Computed properties of Bi4Se3STe2 (Pm)

This crystal was built from Bi2Se2Te (R-3m) by replacing 25% of the Se by S in an ordered pattern.

Our DFT code relaxed the cell in r2SCAN+D3(BJ), with our DFT code's soft PAW datasets, plane waves to 500 eV, Gaussian smearing of 0.02 eV. A copy was also relaxed with the hybrid HSE06+D3(BJ) (our DFT code) and rVV10 (our DFT code).

Computing times, on virtual CPUs of a shared Intel Xeon server
Method | k-points | One run
r2SCAN+D3(BJ) (our DFT code) | 6×4×3 | 4.6 min on 1 CPU
rVV10 (our DFT code) | 6×4×3 | 3.3 min on 1 CPU
r2SCAN (VASP) | 6×4×3 | not given
OFR2 (VASP) | 6×4×3 | not given
HSE06+D3(BJ) (our DFT code) | 4×2×2 | 3.7 min on 2 CPUs
One run is the wall time to compute the 10-atom cell from scratch, at fixed geometry with those k-points, plus any analysis of its bands, orbitals and charges, which differs between methods. Semilocal runs correct the energies, forces and stresses of HSE06+D3(BJ) (our DFT code) for a coarse k-mesh, and a single run's time leaves them out.

Spin-orbit coupling is left out of the properties listed below, though the crystal holds Bi and Te. The formation energy's elemental references include the S8 molecule. HSE06+D3(BJ) (our DFT code): In tests on layered crystals, this functional made a layer's own lattice about 1% too small, and put the layers about 3% too close. The HSE06+D3(BJ) k-mesh is coarse, which can put its gap about 0.05 eV off.

Property | r2SCAN+D3(BJ) | HSE06+D3(BJ) | rVV10
Band gap (eV) | 1.14 | 1.21 | 0.58
Formation energy (eV/atom) | −0.350 | −0.338 | −0.310
Volume per atom (Å³) | 30.41 | 28.51 | 31.41
Harmonic-mean electron mass (m_e) | n/a | 0.153 | 0.122

In r2SCAN+D3(BJ) the gap is direct in this ordered cell; the valence edge is mainly Se p; the conduction edge is mainly Bi p.

At 0 K, r2SCAN+D3(BJ) finds no imaginary vibration at the zone centre.

data_Bi4Se3STe2
_symmetry_space_group_name_H-M 'Pm'
_symmetry_Int_Tables_number 6
_cell_length_a 7.301
_cell_length_b 4.214
_cell_length_c 10.176
_cell_angle_alpha 90
_cell_angle_beta 103.76
_cell_angle_gamma 90
loop_
_atom_site_label
_atom_site_fract_x
_atom_site_fract_y
_atom_site_fract_z
S1 0.7819 0 0.3514
Se1 0.2896 0.5 0.3682
Se2 0.2104 0 0.6348
Se3 0.7137 0.5 0.6334
Te1 0.0006 0 0.0045
Te2 0.5008 0.5 0.0007
Bi1 0.095 0.5 0.7868
Bi2 0.5968 0 0.7861
Bi3 0.9013 0.5 0.2166
Bi4 0.4099 0 0.2176